Relaxed structures: WSSe

Sheets with different numbers of (010) layers were taken from layered WSSe, stacked as in the bulk. Indices refer to the conventional cell of the ordered crystal (Imm2). On the hexagonal axes of the simpler crystal in which S and Se aren't told apart, (010) is of the type {0001}. Each sheet stands free in vacuum, and its atoms and in-plane lattice relaxed.

WSSe (Imm2), relaxed in rev-vdW-DF2 (CP2K):
{"group": "Imm2", "cell": {"a": 3.243, "b": 25.739, "c": 5.604}, "sites": [["S", "4d", 0, 0.3093, 0.6786], ["S", "4d", 0, 0.4395, 0.3206], ["Se", "4d", 0, 0.0664, 0.3206], ["Se", "4d", 0, 0.1824, 0.6803], ["W", "2a", 0, 0, 0.6599], ["W", "2b", 0, 0.5, 0.6482], ["W", "4d", 0, 0.2499, 0.3459]]}

A sheet of WSSe (Imm2), 1 layer, relaxed in PBE+D3(BJ) (VASP):
6
Lattice="3.2225 0 0 0 5.5732 0 0 0 16.4101" pbc="T T F"
Se 0 3.771 6.5
S 1.611 0.991 6.644
W 0 1.887 8.205
W 1.611 4.734 8.205
S 1.611 0.991 9.766
Se 0 3.771 9.91

A sheet of WSSe (Imm2), 1 layer, relaxed in rev-vdW-DF2 (CP2K):
6
Lattice="3.2403 0 0 0 5.6054 0 0 0 16.4101" pbc="T T F"
Se 0 3.794 6.497
S 1.62 0.996 6.646
W 0 1.894 8.205
W 1.62 4.765 8.205
S 1.62 0.996 9.764
Se 0 3.794 9.913

A sheet of WSSe (Imm2), 2 layers, relaxed in PBE+D3(BJ) (VASP):
12
Lattice="3.2197 0 0 0 5.5651 0 0 0 22.6964" pbc="T T F"
Se 0 3.766 6.488
S 1.61 0.992 6.635
W 0 1.886 8.197
W 1.61 4.727 8.193
S 1.61 0.988 9.756
Se 0 3.772 9.899
Se 0 1.79 12.743
S 1.61 4.58 12.945
W 1.61 0.868 14.477
W 0 3.65 14.475
S 0 1.796 16.007
Se 1.61 4.575 16.211

A sheet of WSSe (Imm2), 2 layers, relaxed in rev-vdW-DF2 (CP2K):
12
Lattice="3.2412 0 0 0 5.6031 0 0 0 22.6964" pbc="T T F"
Se 0 3.798 6.406
S 1.621 1.004 6.557
W 0 1.901 8.117
W 1.621 4.769 8.114
S 1.621 1 9.674
Se 0 3.803 9.824
Se 0 1.797 12.814
S 1.621 4.605 13.031
W 1.621 0.868 14.555
W 0 3.669 14.556
S 0 1.803 16.079
Se 1.621 4.601 16.298
